Relaxed structures: Cu2Al3

Films of Cu2Al3 with (101) faces were cut to different thicknesses. Each has the bulk's composition, and bare surfaces. The in-plane lattice was held at the bulk's, and all atoms relaxed.

Cu2Al3 (I4/mmm), relaxed in PBEsol (VASP):
{"group": "I4/mmm", "cell": {"a": 2.756, "c": 18.168}, "sites": [["Al", "2b", 0, 0, 0.5], ["Al", "4e", 0, 0, 0.3099], ["Cu", "4e", 0, 0, 0.0947]]}

The (101) surface of Cu2Al3 (I4/mmm), 5.4 Å film, relaxed in PBEsol (VASP):
10
Lattice="2.7552 0 0 -1.3776 9.19 0 0 0 17.9221" pbc="T T F"
Cu 0 1.682 6.784
Al 0 5.439 6.978
Al 0 9.012 7.544
Al 1.378 3.189 8.148
Cu 1.378 7.078 8.407
Cu 0 1.3 9.516
Al 0 5.19 9.774
Al 0 8.556 10.378
Al 1.378 2.94 10.944
Cu 1.378 6.696 11.138

The (101) surface of Cu2Al3 (I4/mmm), 8.2 Å film, relaxed in PBEsol (VASP):
15
Lattice="2.7552 0 0 -1.3776 9.19 0 0 0 20.6402" pbc="T T F"
Cu 0 1.557 6.679
Al 0 5.463 7.094
Al 0 8.928 7.543
Al 1.378 3.133 7.992
Cu 1.378 7.05 8.638
Cu 0 1.276 9.341
Al 0 5.137 9.818
Al 0 8.581 10.32
Al 1.378 2.835 10.822
Cu 1.378 6.697 11.299
Cu 0 0.923 12.002
Al 0 4.84 12.648
Al 0 8.235 13.097
Al 1.378 2.509 13.547
Cu 1.378 6.415 13.961

The (101) surface of Cu2Al3 (I4/mmm), 10.9 Å film, relaxed in PBEsol (VASP):
20
Lattice="2.7552 0 0 -1.3776 9.19 0 0 0 23.3582" pbc="T T F"
Cu 0 1.57 6.746
Al 0 5.523 7.085
Al 0 8.916 7.557
Al 1.378 3.165 8.036
Cu 1.378 7.06 8.68
Cu 0 1.275 9.378
Al 0 5.152 9.804
Al 0 8.554 10.321
Al 1.378 2.835 10.836
Cu 1.378 6.665 11.399
Cu 0 0.901 11.959
Al 0 4.732 12.522
Al 0 8.203 13.037
Al 1.378 2.415 13.554
Cu 1.378 6.292 13.98
Cu 0 0.507 14.678
Al 0 4.402 15.323
Al 0 7.841 15.801
Al 1.378 2.044 16.274
Cu 1.378 5.997 16.612
